Relaxed structures: AlN

The outermost plane of Al on both faces of a (110) film of AlN was replaced by B, Ga or In. The film has 14 atoms in its cell. They relaxed, at the in-plane lattice that an earlier step gave it.

A (110) film of AlN, about 11 Å thick, with In for the outermost Al, relaxed in PBEsol (VASP):
14
Lattice="4.3877 0 0 0 3.1025 0 0 0 22.3018" pbc="T T F"
N 0.812 0 6.3
In 2.153 1.551 6.394
Al 0.052 0 8.028
N 3.394 1.551 8.131
N 1.159 0 9.595
Al 2.243 1.551 9.62
Al 0.056 0 11.151
N 3.353 1.551 11.151
N 1.159 0 12.707
Al 2.243 1.551 12.682
N 3.394 1.551 14.171
Al 0.052 0 14.274
In 2.153 1.551 15.907
N 0.812 0 16.002
